Relaxed structures: In2Si2O7

In In2Si2O7, every In atom was replaced by Ga, Y or Lu. Each began in the structure of In2Si2O7, and the atoms and the lattice relaxed within its symmetry.

In2Si2O7 (Fd-3m), relaxed in LDA (VASP):
{"group": "Fd-3m", "origin": 2, "cell": {"a": 9.386}, "sites": [["In", "16c", 0, 0, 0], ["O", "8a", 0.125, 0.125, 0.125], ["O", "48f", 0.0715, 0.375, 0.875], ["Si", "16d", 0, 0, 0.5]]}

In2Si2O7 (Fd-3m), relaxed in OFR2 (VASP):
{"group": "Fd-3m", "origin": 2, "cell": {"a": 9.454}, "sites": [["In", "16c", 0, 0, 0], ["O", "8a", 0.125, 0.125, 0.125], ["O", "48f", 0.0716, 0.375, 0.875], ["Si", "16d", 0, 0, 0.5]]}

In2Si2O7 (Fd-3m), relaxed in r2SCAN0+SOC (our DFT code):
{"group": "Fd-3m", "origin": 2, "cell": {"a": 9.358}, "sites": [["In", "16c", 0, 0, 0], ["O", "8a", 0.125, 0.125, 0.125], ["O", "48f", 0.0712, 0.375, 0.875], ["Si", "16d", 0, 0, 0.5]]}

Ga2Si2O7 (Fd-3m), unstable to distortion according to a learned potential, relaxed in PBEsol (our DFT code):
{"group": "Fd-3m", "origin": 2, "cell": {"a": 9.133}, "sites": [["Ga", "16c", 0, 0, 0], ["O", "8a", 0.125, 0.125, 0.125], ["O", "48f", 0.0769, 0.375, 0.875], ["Si", "16d", 0, 0, 0.5]]}

Ga2Si2O7 (Fd-3m), unstable to distortion according to a learned potential, relaxed in r2SCAN (our DFT code):
{"group": "Fd-3m", "origin": 2, "cell": {"a": 9.109}, "sites": [["Ga", "16c", 0, 0, 0], ["O", "8a", 0.125, 0.125, 0.125], ["O", "48f", 0.0765, 0.375, 0.875], ["Si", "16d", 0, 0, 0.5]]}

Ga2Si2O7 (Fd-3m), unstable to distortion according to a learned potential, relaxed in LDA (VASP):
{"group": "Fd-3m", "origin": 2, "cell": {"a": 9.072}, "sites": [["Ga", "16c", 0, 0, 0], ["O", "8a", 0.125, 0.125, 0.125], ["O", "48f", 0.0772, 0.375, 0.875], ["Si", "16d", 0, 0, 0.5]]}

Ga2Si2O7 (Fd-3m), unstable to distortion according to a learned potential, relaxed in r2SCAN+rVV10 (our DFT code):
{"group": "Fd-3m", "origin": 2, "cell": {"a": 9.093}, "sites": [["Ga", "16c", 0, 0, 0], ["O", "8a", 0.125, 0.125, 0.125], ["O", "48f", 0.0767, 0.375, 0.875], ["Si", "16d", 0, 0, 0.5]]}

Ga2Si2O7 (Fd-3m), unstable to distortion according to a learned potential, relaxed in OFR2 (VASP):
{"group": "Fd-3m", "origin": 2, "cell": {"a": 9.134}, "sites": [["Ga", "16c", 0, 0, 0], ["O", "8a", 0.125, 0.125, 0.125], ["O", "48f", 0.0772, 0.375, 0.875], ["Si", "16d", 0, 0, 0.5]]}

Ga2Si2O7 (Fd-3m), unstable to distortion according to a learned potential, relaxed in r2SCAN0+SOC (our DFT code):
{"group": "Fd-3m", "origin": 2, "cell": {"a": 9.034}, "sites": [["Ga", "16c", 0, 0, 0], ["O", "8a", 0.125, 0.125, 0.125], ["O", "48f", 0.0769, 0.375, 0.875], ["Si", "16d", 0, 0, 0.5]]}

Y2Si2O7 (Fd-3m), relaxed in HSE06 (our DFT code):
{"group": "Fd-3m", "origin": 2, "cell": {"a": 9.591}, "sites": [["O", "8a", 0.125, 0.125, 0.125], ["O", "48f", 0.0696, 0.375, 0.875], ["Si", "16d", 0, 0, 0.5], ["Y", "16c", 0, 0, 0]]}

Y2Si2O7 (Fd-3m), relaxed in LDA (VASP):
{"group": "Fd-3m", "origin": 2, "cell": {"a": 9.536}, "sites": [["O", "8a", 0.125, 0.125, 0.125], ["O", "48f", 0.0705, 0.375, 0.875], ["Si", "16d", 0, 0, 0.5], ["Y", "16c", 0, 0, 0]]}

Y2Si2O7 (Fd-3m), relaxed in r2SCAN+rVV10 (our DFT code):
{"group": "Fd-3m", "origin": 2, "cell": {"a": 9.596}, "sites": [["O", "8a", 0.125, 0.125, 0.125], ["O", "48f", 0.0695, 0.375, 0.875], ["Si", "16d", 0, 0, 0.5], ["Y", "16c", 0, 0, 0]]}

Y2Si2O7 (Fd-3m), relaxed in OFR2 (VASP):
{"group": "Fd-3m", "origin": 2, "cell": {"a": 9.607}, "sites": [["O", "8a", 0.125, 0.125, 0.125], ["O", "48f", 0.0705, 0.375, 0.875], ["Si", "16d", 0, 0, 0.5], ["Y", "16c", 0, 0, 0]]}

Y2Si2O7 (Fd-3m), relaxed in r2SCAN0+SOC (our DFT code):
{"group": "Fd-3m", "origin": 2, "cell": {"a": 9.557}, "sites": [["O", "8a", 0.125, 0.125, 0.125], ["O", "48f", 0.0692, 0.375, 0.875], ["Si", "16d", 0, 0, 0.5], ["Y", "16c", 0, 0, 0]]}

Lu2Si2O7 (Fd-3m), relaxed in HSE06 (our DFT code):
{"group": "Fd-3m", "origin": 2, "cell": {"a": 9.512}, "sites": [["Lu", "16c", 0, 0, 0], ["O", "8a", 0.125, 0.125, 0.125], ["O", "48f", 0.0707, 0.375, 0.875], ["Si", "16d", 0, 0, 0.5]]}

Lu2Si2O7 (Fd-3m), relaxed in LDA (VASP):
{"group": "Fd-3m", "origin": 2, "cell": {"a": 9.448}, "sites": [["Lu", "16c", 0, 0, 0], ["O", "8a", 0.125, 0.125, 0.125], ["O", "48f", 0.0717, 0.375, 0.875], ["Si", "16d", 0, 0, 0.5]]}

Lu2Si2O7 (Fd-3m), relaxed in r2SCAN+rVV10 (our DFT code):
{"group": "Fd-3m", "origin": 2, "cell": {"a": 9.491}, "sites": [["Lu", "16c", 0, 0, 0], ["O", "8a", 0.125, 0.125, 0.125], ["O", "48f", 0.071, 0.375, 0.875], ["Si", "16d", 0, 0, 0.5]]}

Lu2Si2O7 (Fd-3m), relaxed in OFR2 (VASP):
{"group": "Fd-3m", "origin": 2, "cell": {"a": 9.516}, "sites": [["Lu", "16c", 0, 0, 0], ["O", "8a", 0.125, 0.125, 0.125], ["O", "48f", 0.0718, 0.375, 0.875], ["Si", "16d", 0, 0, 0.5]]}

Lu2Si2O7 (Fd-3m), relaxed in r2SCAN0+SOC (our DFT code):
{"group": "Fd-3m", "origin": 2, "cell": {"a": 9.464}, "sites": [["Lu", "16c", 0, 0, 0], ["O", "8a", 0.125, 0.125, 0.125], ["O", "48f", 0.0705, 0.375, 0.875], ["Si", "16d", 0, 0, 0.5]]}

Ga2Si2O7 (Fd-3m), held on the lattice of In2Si2O7, relaxed in HSE06 (our DFT code):
{"group": "Fd-3m", "origin": 2, "cell": {"a": 9.411}, "sites": [["Ga", "16c", 0, 0, 0], ["O", "8a", 0.125, 0.125, 0.125], ["O", "48f", 0.0753, 0.375, 0.875], ["Si", "16d", 0, 0, 0.5]]}

Ga2Si2O7 (Fd-3m), held on the lattice of In2Si2O7, relaxed in PBEsol (our DFT code):
{"group": "Fd-3m", "origin": 2, "cell": {"a": 9.447}, "sites": [["Ga", "16c", 0, 0, 0], ["O", "8a", 0.125, 0.125, 0.125], ["O", "48f", 0.0753, 0.375, 0.875], ["Si", "16d", 0, 0, 0.5]]}

Ga2Si2O7 (Fd-3m), held on the lattice of In2Si2O7, relaxed in r2SCAN (our DFT code):
{"group": "Fd-3m", "origin": 2, "cell": {"a": 9.432}, "sites": [["Ga", "16c", 0, 0, 0], ["O", "8a", 0.125, 0.125, 0.125], ["O", "48f", 0.0749, 0.375, 0.875], ["Si", "16d", 0, 0, 0.5]]}

Ga2Si2O7 (Fd-3m), held on the lattice of In2Si2O7, relaxed in LDA (VASP):
{"group": "Fd-3m", "origin": 2, "cell": {"a": 9.386}, "sites": [["Ga", "16c", 0, 0, 0], ["O", "8a", 0.125, 0.125, 0.125], ["O", "48f", 0.0755, 0.375, 0.875], ["Si", "16d", 0, 0, 0.5]]}

Ga2Si2O7 (Fd-3m), held on the lattice of In2Si2O7, relaxed in r2SCAN+rVV10 (our DFT code):
{"group": "Fd-3m", "origin": 2, "cell": {"a": 9.414}, "sites": [["Ga", "16c", 0, 0, 0], ["O", "8a", 0.125, 0.125, 0.125], ["O", "48f", 0.075, 0.375, 0.875], ["Si", "16d", 0, 0, 0.5]]}

Ga2Si2O7 (Fd-3m), held on the lattice of In2Si2O7, relaxed in OFR2 (VASP):
{"group": "Fd-3m", "origin": 2, "cell": {"a": 9.454}, "sites": [["Ga", "16c", 0, 0, 0], ["O", "8a", 0.125, 0.125, 0.125], ["O", "48f", 0.0756, 0.375, 0.875], ["Si", "16d", 0, 0, 0.5]]}

Ga2Si2O7 (Fd-3m), held on the lattice of In2Si2O7, relaxed in r2SCAN0+SOC (our DFT code):
{"group": "Fd-3m", "origin": 2, "cell": {"a": 9.359}, "sites": [["Ga", "16c", 0, 0, 0], ["O", "8a", 0.125, 0.125, 0.125], ["O", "48f", 0.0753, 0.375, 0.875], ["Si", "16d", 0, 0, 0.5]]}
